Relaxed structures: BiSb3Se2Te4

In BiSb3Se2Te4, every Bi atom was replaced by Sc, As or In. Each began in the structure of BiSb3Se2Te4, and the atoms and the lattice relaxed within its symmetry.

BiSb3Se2Te4 (R3m), relaxed in PBE+D3(BJ) (VASP):
{"group": "R3m", "cell": {"a": 4.223, "c": 58.358}, "sites": [["Bi", "3a", 0, 0, 0.2013], ["Sb", "3a", 0, 0, 0.2996], ["Sb", "3a", 0, 0, 0.7012], ["Sb", "3a", 0, 0, 0.7977], ["Se", "3a", 0, 0, 0.393], ["Se", "3a", 0, 0, 0.6079], ["Te", "3a", 0, 0, 0.0004], ["Te", "3a", 0, 0, 0.1014], ["Te", "3a", 0, 0, 0.4984], ["Te", "3a", 0, 0, 0.8992]]}

ScSb3Se2Te4 (R3m), relaxed in PBE+D3(BJ) (VASP):
{"group": "R3m", "cell": {"a": 4.139, "c": 58.395}, "sites": [["Sb", "3a", 0, 0, 0.2983], ["Sb", "3a", 0, 0, 0.7011], ["Sb", "3a", 0, 0, 0.7997], ["Sc", "3a", 0, 0, 0.2003], ["Se", "3a", 0, 0, 0.3941], ["Se", "3a", 0, 0, 0.6064], ["Te", "3a", 0, 0, 0.0005], ["Te", "3a", 0, 0, 0.1034], ["Te", "3a", 0, 0, 0.5028], ["Te", "3a", 0, 0, 0.8935]]}

AsSb3Se2Te4 (R3m), relaxed in PBE+D3(BJ) (VASP):
{"group": "R3m", "cell": {"a": 4.137, "c": 57.607}, "sites": [["As", "3a", 0, 0, 0.2015], ["Sb", "3a", 0, 0, 0.297], ["Sb", "3a", 0, 0, 0.7008], ["Sb", "3a", 0, 0, 0.8018], ["Se", "3a", 0, 0, 0.3936], ["Se", "3a", 0, 0, 0.6038], ["Te", "3a", 0, 0, 0.1041], ["Te", "3a", 0, 0, 0.5036], ["Te", "3a", 0, 0, 0.8948], ["Te", "3a", 0, 0, 0.9988]]}

InSb3Se2Te4 (Cm), relaxed in PBE+D3(BJ) (VASP):
{"group": "Cm", "cell": {"a": 7.281, "b": 4.201, "c": 19.299, "beta": 97.09}, "sites": [["In", "2a", 0.2019, 0, 0.6044], ["Sb", "2a", 0.2002, 0.5, 0.1037], ["Sb", "2a", 0.2985, 0, 0.895], ["Sb", "2a", 0.3002, 0.5, 0.3989], ["Se", "2a", 0.1066, 0.5, 0.8183], ["Se", "2a", 0.3925, 0, 0.1819], ["Te", "2a", 0.0012, 0.5, 0.5037], ["Te", "2a", 0.1038, 0, 0.3082], ["Te", "2a", 0.3952, 0.5, 0.6852], ["Te", "2a", 0.4999, 0.5, 0.0007]]}

InSb3Se2Te4 (Cm), held on the lattice of BiSb3Se2Te4, relaxed in PBE+D3(BJ) (VASP):
{"group": "Cm", "cell": {"a": 7.316, "b": 4.223, "c": 19.6, "beta": 97.08}, "sites": [["In", "2a", 0.2012, 0, 0.6029], ["Sb", "2a", 0.2003, 0.5, 0.1034], ["Sb", "2a", 0.2989, 0, 0.8968], ["Sb", "2a", 0.3004, 0.5, 0.3993], ["Se", "2a", 0.1072, 0.5, 0.8214], ["Se", "2a", 0.3923, 0, 0.1801], ["Te", "2a", 0, 0, 0.0012], ["Te", "2a", 0.0013, 0.5, 0.5027], ["Te", "2a", 0.1045, 0, 0.31], ["Te", "2a", 0.394, 0.5, 0.6822]]}
